Relaxed structures: Se

In pure Se, one Se atom in 27 was replaced by Sb or I. All runs used one cell of 27 atoms, in which the atoms and the lattice relaxed.

Sb substituting for Se in Se (P3221), 1 in 27, spin-polarized, relaxed in PBE+D3(BJ) (VASP):
27
Lattice="6.058 3.4976 -5.092 6.1391 -3.4989 5.1912 -0.0394 -7.066 -5.1912" pbc="T T T"
Sb 5.417 -2.495 -8.564
Se 7.101 -3.558 -6.774
Se 5.518 -4.393 -5.118
Se 9.629 -4.397 -5.111
Se 3.486 -0.974 -5.117
Se 7.571 -0.901 -5.054
Se 1.33 -4.557 -4.925
Se 7.671 -6.199 -3.469
Se 3.562 -6.196 -3.413
Se 1.479 -2.731 -3.375
Se 5.558 -2.677 -3.383
Se 9.635 -2.666 -3.373
Se 3.531 0.829 -3.432
Se 7.587 0.88 -3.373
Se 9.327 -6.984 -1.919
Se 5.146 -7.059 -1.727
Se 3.03 -3.538 -1.666
Se 7.096 -3.536 -1.69
Se 5.044 0.013 -1.695
Se 9.138 0.003 -1.691
Se 11.137 -3.527 -1.634
Se 5.599 -4.4 0.037
Se 7.634 -0.88 0.012
Se 11.674 -0.918 0.028
Se 3.552 -0.849 0.042
Se 5.624 -2.638 1.729
Se 7.13 -3.462 3.465

I substituting for Se in Se (P3221), 1 in 27, relaxed in PBE+D3(BJ) (VASP):
27
Lattice="6.088 3.5149 -5.1726 6.1377 -3.4806 5.2555 -0.0546 -7.0557 -5.2555" pbc="T T T"
I 5.454 -2.51 -8.685
Se 7.384 -3.612 -6.73
Se 9.468 -4.3 -5.32
Se 5.711 -4.362 -5.151
Se 7.656 -0.868 -5.163
Se 3.525 -0.842 -5.09
Se 3.517 -6.149 -3.554
Se 1.515 -2.634 -3.507
Se 7.58 -6.157 -3.436
Se 9.666 -2.656 -3.43
Se 5.655 -2.647 -3.418
Se 3.54 0.889 -3.389
Se 7.629 0.873 -3.43
Se 5.023 -7.001 -1.853
Se 9.104 -6.985 -1.689
Se 3.015 -3.506 -1.749
Se 7.137 -3.507 -1.687
Se 5.071 0.021 -1.69
Se 9.123 -0.021 -1.697
Se 11.189 -3.307 -1.54
Se 11.635 -1.158 -0.13
Se 7.609 -7.848 0.002
Se 5.58 -4.406 0
Se 3.557 -0.853 0.002
Se 7.639 -0.836 0.062
Se 5.576 -2.693 1.731
Se 7.033 -3.599 3.464
